Relaxed structures: IrPTe

Films of IrPTe with (001) faces were cut to different thicknesses. Each has the bulk's composition, and bare surfaces. The in-plane lattice was held at the bulk's, and all atoms relaxed.

IrPTe (Pbca), relaxed in HSE06:
{"group": "Pbca", "cell": {"a": 6.034, "b": 6.059, "c": 12.213}, "sites": [["Ir", "8c", 0.0197, 0.1753, 0.1408], ["P", "8c", 0.1228, 0.547, 0.1895], ["Te", "8c", 0.1188, 0.2106, 0.9266]]}

IrPTe (Pbca), relaxed in PBEsol:
{"group": "Pbca", "cell": {"a": 6.035, "b": 6.048, "c": 12.216}, "sites": [["Ir", "8c", 0.0217, 0.1741, 0.1418], ["P", "8c", 0.1239, 0.5434, 0.1903], ["Te", "8c", 0.1204, 0.2117, 0.9276]]}

The (001) surface of IrPTe (Pbca), 6.1 Å film, relaxed in HSE06:
12
Lattice="6.0341 0 0 0 6.0588 0 0 0 17.3382" pbc="T T F"
Te 0.668 1.752 6.439
Te 2.349 4.782 6.439
Ir 3.115 1.042 7.433
Ir 5.936 4.071 7.433
P 5.29 0.27 7.929
P 3.761 3.299 7.929
P 2.273 0.27 9.409
P 0.744 3.299 9.409
Ir 0.098 1.042 9.905
Ir 2.919 4.071 9.905
Te 3.685 1.752 10.899
Te 5.366 4.782 10.899

The (001) surface of IrPTe (Pbca), 6.1 Å film, relaxed in PBEsol:
12
Lattice="6.0346 0 0 0 6.0483 0 0 0 17.3382" pbc="T T F"
Te 0.698 1.764 6.435
Te 2.319 4.788 6.435
Ir 3.118 1.041 7.451
Ir 5.933 4.065 7.451
P 5.275 0.254 7.915
P 3.777 3.278 7.915
P 2.258 0.254 9.423
P 0.76 3.278 9.423
Ir 0.101 1.041 9.887
Ir 2.916 4.065 9.887
Te 3.716 1.764 10.903
Te 5.336 4.788 10.903

The (001) surface of IrPTe (Pbca), 6.1 Å film, relaxed in r2SCAN:
12
Lattice="6.0693 0 0 0 6.0893 0 0 0 17.3382" pbc="T T F"
Te 0.673 1.768 6.405
Te 2.362 4.813 6.405
Ir 3.141 1.044 7.44
Ir 5.963 4.088 7.44
P 5.318 0.268 7.919
P 3.786 3.313 7.919
P 2.284 0.268 9.419
P 0.751 3.313 9.419
Ir 0.106 1.044 9.899
Ir 2.929 4.088 9.899
Te 3.708 1.768 10.933
Te 5.396 4.813 10.933

The (001) surface of IrPTe (Pbca), 12.2 Å film, relaxed in HSE06:
24
Lattice="6.0341 0 0 0 6.0588 0 0 0 23.4467" pbc="T T F"
Te 0.674 1.818 6.408
Te 2.343 4.847 6.408
Ir 3.105 1.09 7.428
Ir 5.947 4.12 7.428
P 5.305 0.342 7.921
P 3.746 3.371 7.921
P 2.27 0.265 9.38
P 0.747 3.294 9.38
Ir 0.128 1.071 9.992
Ir 2.889 4.101 9.992
Te 3.735 1.749 10.818
Te 5.316 4.779 10.818
Te 0.718 1.28 12.628
Te 2.299 4.31 12.628
Ir 3.145 1.958 13.455
Ir 5.906 4.988 13.455
P 5.287 2.765 14.067
P 3.764 5.794 14.067
P 2.288 2.688 15.526
P 0.729 5.717 15.526
Ir 0.087 1.939 16.019
Ir 2.93 4.968 16.019
Te 3.691 1.212 17.039
Te 5.36 4.241 17.039

The (001) surface of IrPTe (Pbca), 12.2 Å film, relaxed in PBEsol:
24
Lattice="6.0346 0 0 0 6.0483 0 0 0 23.4467" pbc="T T F"
Te 0.707 1.839 6.405
Te 2.31 4.863 6.405
Ir 3.112 1.1 7.444
Ir 5.94 4.124 7.444
P 5.294 0.334 7.912
P 3.757 3.358 7.912
P 2.259 0.24 9.374
P 0.758 3.264 9.374
Ir 0.139 1.062 9.978
Ir 2.878 4.086 9.978
Te 3.744 1.738 10.832
Te 5.307 4.762 10.832
Te 0.727 1.286 12.615
Te 2.29 4.31 12.615
Ir 3.157 1.962 13.469
Ir 5.895 4.987 13.469
P 5.276 2.784 14.073
P 3.775 5.808 14.073
P 2.277 2.69 15.534
P 0.74 5.714 15.534
Ir 0.094 1.924 16.003
Ir 2.923 4.948 16.003
Te 3.725 1.185 17.042
Te 5.327 4.21 17.042

The (001) surface of IrPTe (Pbca), 12.2 Å film, relaxed in r2SCAN:
24
Lattice="6.0693 0 0 0 6.0893 0 0 0 23.4467" pbc="T T F"
Te 0.678 1.815 6.355
Te 2.357 4.859 6.355
Ir 3.129 1.075 7.408
Ir 5.975 4.12 7.408
P 5.335 0.322 7.888
P 3.769 3.366 7.888
P 2.282 0.25 9.36
P 0.753 3.295 9.36
Ir 0.137 1.064 9.963
Ir 2.898 4.108 9.963
Te 3.762 1.749 10.82
Te 5.342 4.794 10.82
Te 0.727 1.295 12.626
Te 2.307 4.34 12.626
Ir 3.172 1.981 13.484
Ir 5.932 5.026 13.484
P 5.316 2.794 14.086
P 3.788 5.839 14.086
P 2.3 2.723 15.559
P 0.735 5.768 15.559
Ir 0.095 1.969 16.038
Ir 2.94 5.014 16.038
Te 3.713 1.23 17.092
Te 5.391 4.275 17.092

The (001) surface of IrPTe (Pbca), 18.3 Å film, relaxed in HSE06:
36
Lattice="6.0341 0 0 0 6.0588 0 0 0 29.5551" pbc="T T F"
Te 0.676 1.799 6.411
Te 2.342 4.829 6.411
Ir 3.104 1.071 7.432
Ir 5.947 4.1 7.432
P 5.305 0.322 7.922
P 3.746 3.351 7.922
P 2.269 0.244 9.382
P 0.748 3.274 9.382
Ir 0.128 1.051 9.995
Ir 2.889 4.081 9.995
Te 3.734 1.732 10.822
Te 5.317 4.762 10.822
Te 0.718 1.258 12.622
Te 2.299 4.288 12.622
Ir 3.137 1.947 13.445
Ir 5.914 4.977 13.445
P 5.293 2.726 14.039
P 3.758 5.756 14.039
P 2.276 2.726 15.517
P 0.741 5.756 15.517
Ir 0.12 1.947 16.11
Ir 2.897 4.977 16.11
Te 3.735 1.258 16.933
Te 5.316 4.288 16.933
Te 0.717 1.732 18.733
Te 2.3 4.762 18.733
Ir 3.145 1.051 19.56
Ir 5.906 4.081 19.56
P 5.286 0.244 20.173
P 3.765 3.274 20.173
P 2.288 0.322 21.633
P 0.729 3.351 21.633
Ir 0.087 1.071 22.123
Ir 2.93 4.1 22.123
Te 3.693 1.799 23.144
Te 5.359 4.829 23.144

The (001) surface of IrPTe (Pbca), 18.3 Å film, relaxed in PBEsol:
36
Lattice="6.0346 0 0 0 6.0483 0 0 0 29.5551" pbc="T T F"
Te 0.709 1.818 6.408
Te 2.308 4.842 6.408
Ir 3.112 1.078 7.448
Ir 5.94 4.102 7.448
P 5.296 0.312 7.915
P 3.756 3.336 7.915
P 2.259 0.217 9.374
P 0.759 3.241 9.374
Ir 0.139 1.039 9.981
Ir 2.878 4.063 9.981
Te 3.744 1.718 10.833
Te 5.308 4.743 10.833
Te 0.727 1.26 12.61
Te 2.29 4.284 12.61
Ir 3.15 1.948 13.458
Ir 5.902 4.972 13.458
P 5.285 2.741 14.047
P 3.766 5.765 14.047
P 2.268 2.741 15.508
P 0.749 5.765 15.508
Ir 0.133 1.948 16.097
Ir 2.885 4.972 16.097
Te 3.745 1.26 16.945
Te 5.307 4.284 16.945
Te 0.726 1.718 18.722
Te 2.291 4.743 18.722
Ir 3.156 1.039 19.574
Ir 5.895 4.063 19.574
P 5.276 0.217 20.181
P 3.776 3.241 20.181
P 2.279 0.312 21.64
P 0.739 3.336 21.64
Ir 0.094 1.078 22.107
Ir 2.923 4.102 22.107
Te 3.726 1.818 23.147
Te 5.325 4.842 23.147

The (001) surface of IrPTe (Pbca), 18.3 Å film, relaxed in r2SCAN:
36
Lattice="6.0693 0 0 0 6.0893 0 0 0 29.5551" pbc="T T F"
Te 0.68 1.804 6.335
Te 2.355 4.849 6.335
Ir 3.129 1.064 7.389
Ir 5.975 4.109 7.389
P 5.335 0.31 7.867
P 3.769 3.355 7.867
P 2.281 0.237 9.339
P 0.754 3.282 9.339
Ir 0.137 1.051 9.943
Ir 2.898 4.096 9.943
Te 3.761 1.739 10.799
Te 5.343 4.784 10.799
Te 0.727 1.277 12.599
Te 2.308 4.321 12.599
Ir 3.163 1.973 13.448
Ir 5.941 5.018 13.448
P 5.323 2.758 14.035
P 3.781 5.803 14.035
P 2.288 2.758 15.52
P 0.746 5.803 15.52
Ir 0.129 1.973 16.107
Ir 2.906 5.018 16.107
Te 3.761 1.277 16.956
Te 5.343 4.321 16.956
Te 0.726 1.739 18.756
Te 2.309 4.784 18.756
Ir 3.171 1.051 19.612
Ir 5.932 4.096 19.612
P 5.316 0.237 20.216
P 3.788 3.282 20.216
P 2.3 0.31 21.688
P 0.734 3.355 21.688
Ir 0.094 1.064 22.166
Ir 2.941 4.109 22.166
Te 3.714 1.804 23.22
Te 5.39 4.849 23.22
